Relaxed structures: In4Al3As2Sb5

In In4Al3As2Sb5, every Sb atom was replaced by P or Bi. Each began in the structure of In4Al3As2Sb5, and the atoms and the lattice relaxed within its symmetry.

In4Al3As2Sb5 (R3m), relaxed in CAM-B3LYP:
{"group": "R3m", "cell": {"a": 4.411, "c": 75.948}, "sites": [["Al", "3a", 0, 0, 0.1459], ["Al", "3a", 0, 0, 0.5678], ["Al", "3a", 0, 0, 0.8593], ["As", "3a", 0, 0, 0.0353], ["As", "3a", 0, 0, 0.8918], ["In", "3a", 0, 0, 0.0006], ["In", "3a", 0, 0, 0.2832], ["In", "3a", 0, 0, 0.4308], ["In", "3a", 0, 0, 0.7131], ["Sb", "3a", 0, 0, 0.1811], ["Sb", "3a", 0, 0, 0.3201], ["Sb", "3a", 0, 0, 0.4679], ["Sb", "3a", 0, 0, 0.6027], ["Sb", "3a", 0, 0, 0.7502]]}

In4Al3As2P5 (R3m), relaxed in PBEsol:
{"group": "R3m", "cell": {"a": 4.071, "c": 69.986}, "sites": [["Al", "3a", 0, 0, 0.1455], ["Al", "3a", 0, 0, 0.5692], ["Al", "3a", 0, 0, 0.8561], ["As", "3a", 0, 0, 0.0355], ["As", "3a", 0, 0, 0.8912], ["In", "3a", 0, 0, 0.2823], ["In", "3a", 0, 0, 0.4325], ["In", "3a", 0, 0, 0.7168], ["In", "3a", 0, 0, 0.9981], ["P", "3a", 0, 0, 0.1795], ["P", "3a", 0, 0, 0.3186], ["P", "3a", 0, 0, 0.469], ["P", "3a", 0, 0, 0.6028], ["P", "3a", 0, 0, 0.7529]]}

In4Al3As2P5 (R3m), relaxed in HSE06:
{"group": "R3m", "cell": {"a": 4.082, "c": 70.214}, "sites": [["Al", "3a", 0, 0, 0.1456], ["Al", "3a", 0, 0, 0.5692], ["Al", "3a", 0, 0, 0.8562], ["As", "3a", 0, 0, 0.0355], ["As", "3a", 0, 0, 0.8912], ["In", "3a", 0, 0, 0.2823], ["In", "3a", 0, 0, 0.4325], ["In", "3a", 0, 0, 0.7167], ["In", "3a", 0, 0, 0.9981], ["P", "3a", 0, 0, 0.1795], ["P", "3a", 0, 0, 0.3186], ["P", "3a", 0, 0, 0.469], ["P", "3a", 0, 0, 0.6028], ["P", "3a", 0, 0, 0.7529]]}

In4Al3As2P5 (R3m), relaxed in CAM-B3LYP:
{"group": "R3m", "cell": {"a": 4.079, "c": 70.22}, "sites": [["Al", "3a", 0, 0, 0.1437], ["Al", "3a", 0, 0, 0.4307], ["Al", "3a", 0, 0, 0.8544], ["As", "3a", 0, 0, 0.1087], ["As", "3a", 0, 0, 0.9645], ["In", "3a", 0, 0, 0.0018], ["In", "3a", 0, 0, 0.2835], ["In", "3a", 0, 0, 0.5677], ["In", "3a", 0, 0, 0.7176], ["P", "3a", 0, 0, 0.2472], ["P", "3a", 0, 0, 0.3971], ["P", "3a", 0, 0, 0.5312], ["P", "3a", 0, 0, 0.6813], ["P", "3a", 0, 0, 0.8206]]}

In4Al3As2Bi5 (R3m), relaxed in PBEsol:
{"group": "R3m", "cell": {"a": 4.502, "c": 77.662}, "sites": [["Al", "3a", 0, 0, 0.1397], ["Al", "3a", 0, 0, 0.4335], ["Al", "3a", 0, 0, 0.8536], ["As", "3a", 0, 0, 0.1078], ["As", "3a", 0, 0, 0.9644], ["Bi", "3a", 0, 0, 0.2505], ["Bi", "3a", 0, 0, 0.3981], ["Bi", "3a", 0, 0, 0.5319], ["Bi", "3a", 0, 0, 0.6798], ["Bi", "3a", 0, 0, 0.8182], ["In", "3a", 0, 0, 0.2879], ["In", "3a", 0, 0, 0.5692], ["In", "3a", 0, 0, 0.7169], ["In", "3a", 0, 0, 0.9984]]}

In4Al3As2Bi5 (R3m), relaxed in HSE06:
{"group": "R3m", "cell": {"a": 4.515, "c": 77.791}, "sites": [["Al", "3a", 0, 0, 0.1463], ["Al", "3a", 0, 0, 0.5668], ["Al", "3a", 0, 0, 0.8601], ["As", "3a", 0, 0, 0.0354], ["As", "3a", 0, 0, 0.8919], ["Bi", "3a", 0, 0, 0.1817], ["Bi", "3a", 0, 0, 0.3202], ["Bi", "3a", 0, 0, 0.4681], ["Bi", "3a", 0, 0, 0.6021], ["Bi", "3a", 0, 0, 0.7498], ["In", "3a", 0, 0, 0.0013], ["In", "3a", 0, 0, 0.2831], ["In", "3a", 0, 0, 0.4308], ["In", "3a", 0, 0, 0.7125]]}

In4Al3As2Bi5 (R3m), relaxed in CAM-B3LYP:
{"group": "R3m", "cell": {"a": 4.5, "c": 77.5}, "sites": [["Al", "3a", 0, 0, 0.1401], ["Al", "3a", 0, 0, 0.4325], ["Al", "3a", 0, 0, 0.8539], ["As", "3a", 0, 0, 0.1082], ["As", "3a", 0, 0, 0.9648], ["Bi", "3a", 0, 0, 0.2502], ["Bi", "3a", 0, 0, 0.3974], ["Bi", "3a", 0, 0, 0.5322], ["Bi", "3a", 0, 0, 0.6796], ["Bi", "3a", 0, 0, 0.8185], ["In", "3a", 0, 0, 0.2875], ["In", "3a", 0, 0, 0.5695], ["In", "3a", 0, 0, 0.7167], ["In", "3a", 0, 0, 0.9989]]}

In4Al3As2Bi5 (R3m), held on the lattice of In4Al3As2Sb5, relaxed in r2SCAN:
{"group": "R3m", "cell": {"a": 4.426, "c": 76.105}, "sites": [["Al", "3a", 0, 0, 0.1464], ["Al", "3a", 0, 0, 0.5663], ["Al", "3a", 0, 0, 0.8602], ["As", "3a", 0, 0, 0.0358], ["As", "3a", 0, 0, 0.8922], ["Bi", "3a", 0, 0, 0.1818], ["Bi", "3a", 0, 0, 0.3201], ["Bi", "3a", 0, 0, 0.4683], ["Bi", "3a", 0, 0, 0.6016], ["Bi", "3a", 0, 0, 0.7495], ["In", "3a", 0, 0, 0.0017], ["In", "3a", 0, 0, 0.2831], ["In", "3a", 0, 0, 0.431], ["In", "3a", 0, 0, 0.7121]]}

In4Al3As2Bi5 (R3m), held on the lattice of In4Al3As2Sb5, relaxed in PBEsol:
{"group": "R3m", "cell": {"a": 4.408, "c": 75.747}, "sites": [["Al", "3a", 0, 0, 0.1397], ["Al", "3a", 0, 0, 0.4339], ["Al", "3a", 0, 0, 0.8536], ["As", "3a", 0, 0, 0.1076], ["As", "3a", 0, 0, 0.9642], ["Bi", "3a", 0, 0, 0.2506], ["Bi", "3a", 0, 0, 0.3984], ["Bi", "3a", 0, 0, 0.5318], ["Bi", "3a", 0, 0, 0.6799], ["Bi", "3a", 0, 0, 0.8182], ["In", "3a", 0, 0, 0.288], ["In", "3a", 0, 0, 0.569], ["In", "3a", 0, 0, 0.717], ["In", "3a", 0, 0, 0.9983]]}

In4Al3As2Bi5 (R3m), held on the lattice of In4Al3As2Sb5, relaxed in HSE06:
{"group": "R3m", "cell": {"a": 4.421, "c": 76.0}, "sites": [["Al", "3a", 0, 0, 0.1399], ["Al", "3a", 0, 0, 0.4335], ["Al", "3a", 0, 0, 0.8537], ["As", "3a", 0, 0, 0.1079], ["As", "3a", 0, 0, 0.9644], ["Bi", "3a", 0, 0, 0.2503], ["Bi", "3a", 0, 0, 0.3983], ["Bi", "3a", 0, 0, 0.5317], ["Bi", "3a", 0, 0, 0.6799], ["Bi", "3a", 0, 0, 0.8183], ["In", "3a", 0, 0, 0.2876], ["In", "3a", 0, 0, 0.569], ["In", "3a", 0, 0, 0.717], ["In", "3a", 0, 0, 0.9985]]}

In4Al3As2Bi5 (R3m), held on the lattice of In4Al3As2Sb5, relaxed in CAM-B3LYP:
{"group": "R3m", "cell": {"a": 4.411, "c": 75.949}, "sites": [["Al", "3a", 0, 0, 0.1401], ["Al", "3a", 0, 0, 0.4327], ["Al", "3a", 0, 0, 0.8539], ["As", "3a", 0, 0, 0.1081], ["As", "3a", 0, 0, 0.9646], ["Bi", "3a", 0, 0, 0.2503], ["Bi", "3a", 0, 0, 0.3977], ["Bi", "3a", 0, 0, 0.5321], ["Bi", "3a", 0, 0, 0.6797], ["Bi", "3a", 0, 0, 0.8185], ["In", "3a", 0, 0, 0.2876], ["In", "3a", 0, 0, 0.5693], ["In", "3a", 0, 0, 0.7167], ["In", "3a", 0, 0, 0.9988]]}
